Ba4Ni2Ga2O9 (Fmmm)

The starting structure is that of Ba4Sc2Cu2O9 (Fmmm), with Cu replaced by Ni, and Sc replaced by Ga.

Method
VASP relaxed the atoms and the lattice in PBE+U, with PBE PAW potentials (O, Ni_pv, Ga_d, Ba_sv_GW), a 520 eV cutoff, Gaussian smearing of 0.05 eV, U = 6.2 eV on Ni d and 4×4×4 k-points along the computed cell's own vectors. r2SCAN was run once at that geometry, with no U, from the same starting spins. The spins are collinear and spin–orbit coupling is left out, so no moment has an orbital part. An atom's moment is the part within a sphere round it, so the atoms' moments needn't add up to the cell's. In a test, such moments on V to Ni lay typically 0.2 to 0.4 μB from measured ordered moments. In a test, a search of spin orders like the one below ended with antiparallel spins for three in four known antiferromagnets, and with parallel ones for seven in eight ferromagnets.

Computing times, on virtual CPUs of a shared server
Method | k-points | Work | Runs | Total CPU time
PBE+U (VASP) | 4×4×4 | 1 cell of 17 atoms, relaxed | 7 | 2.3 h
r2SCAN (VASP) | 4×4×4 | 1 cell of 17 atoms, fixed geometry | 1 | 68 min
A total includes any relaxation, mostly from another method's geometry, and further runs for band edges, spin states, other properties or references, whose cells and meshes can differ.

A machine-learned potential finds that the relaxed structure, once disturbed, distorts and gains about 16 meV per atom or more. The PBE+U formation energy is against the pure elements, each relaxed by the same method but with no U on Ni. It includes the fitted corrections of Wang et al. (2021) that the Materials Project uses: −0.687 eV for each O and −2.541 eV for each Ni. In a test on known compounds, such values lay typically 0.05 eV per atom from measured enthalpies, and over 0.18 in one case of ten. It doesn't show whether the crystal is stable against other compounds.

Structure
The crystal is orthorhombic (Fmmm). Its 17-atom cell in extended XYZ format, in Å:
17
Lattice="0 4.156 7.9822 3.9633 0 7.9822 3.9633 4.156 0" pbc="T T T"
O 3.963 6.445 9.785
O 3.963 1.867 9.785
O 3.963 6.445 6.18
O 3.963 1.867 6.18
O 3.963 4.156 11.877
O 3.963 4.156 4.087
O 1.982 2.078 3.991
O 5.945 6.234 11.973
O 3.963 4.156 7.982
Ni 3.963 6.066 7.982
Ni 3.963 2.246 7.982
Ga 0 2.078 3.991
Ga 3.963 2.078 3.991
Ba 2.011 4.156 10.115
Ba 5.915 4.156 10.115
Ba 2.011 4.156 5.85
Ba 5.915 4.156 5.85

Spin moments in μB, in the same order of atoms:
PBE+U: 0.08 −0.08 0.08 −0.08 0.00 0.00 0.00 0.00 0.00 1.65 −1.65 0.00 0.00 0.00 0.00 0.00 0.00
r2SCAN: 0.14 −0.14 0.14 −0.14 0.00 0.00 0.00 0.00 0.00 1.28 −1.28 0.00 0.00 0.00 0.00 0.00 0.00

Results
Net spin moment of the 17-atom cell: PBE+U gives 0.00 μB, r2SCAN gives 0.02 μB
Formation energy: PBE+U gives −2.281 eV/atom
Volume: PBE+U gives 15.47 Å³ per atom

In PBE+U the state given has antiparallel spins that cancel, and a gap at the computed k-points. Its spins started with sizes of 3 μB on Ni. The crystal was first relaxed from a start with parallel spins, and one other pattern of signs was then tried at that geometry. That lay 73 meV per atom of Ni below the first state, so it was relaxed in its turn and is the one given. The first had parallel spins, with a net moment of 4.00 μB for this cell. An order that wasn't tried may lie lower. The relaxation kept the symmetry of the atoms and their starting spins. Any distortions of under 0.02 Å were then averaged out.